Relaxed structures: InB3N4

In InB3N4 at 3 GPa, every N atom was replaced by P or As. Each began in the structure of InB3N4, and the atoms and the lattice relaxed at 3 GPa within its symmetry.

InB3P4 (R3m), at 3 GPa, relaxed in PBE (VASP):
{"group": "R3m", "cell": {"a": 3.151, "c": 39.691}, "sites": [["B", "3a", 0, 0, 0.0001], ["B", "3a", 0, 0, 0.2674], ["B", "3a", 0, 0, 0.733], ["In", "3a", 0, 0, 0.517], ["P", "3a", 0, 0, 0.0495], ["P", "3a", 0, 0, 0.3169], ["P", "3a", 0, 0, 0.5844], ["P", "3a", 0, 0, 0.7817]]}

InB3As4 (R3m), at 3 GPa, relaxed in PBE (VASP):
{"group": "R3m", "cell": {"a": 3.315, "c": 41.965}, "sites": [["As", "3a", 0, 0, 0.2175], ["As", "3a", 0, 0, 0.4166], ["As", "3a", 0, 0, 0.6833], ["As", "3a", 0, 0, 0.9503], ["B", "3a", 0, 0, 0.2664], ["B", "3a", 0, 0, 0.7327], ["B", "3a", 0, 0, 0.9997], ["In", "3a", 0, 0, 0.4836]]}
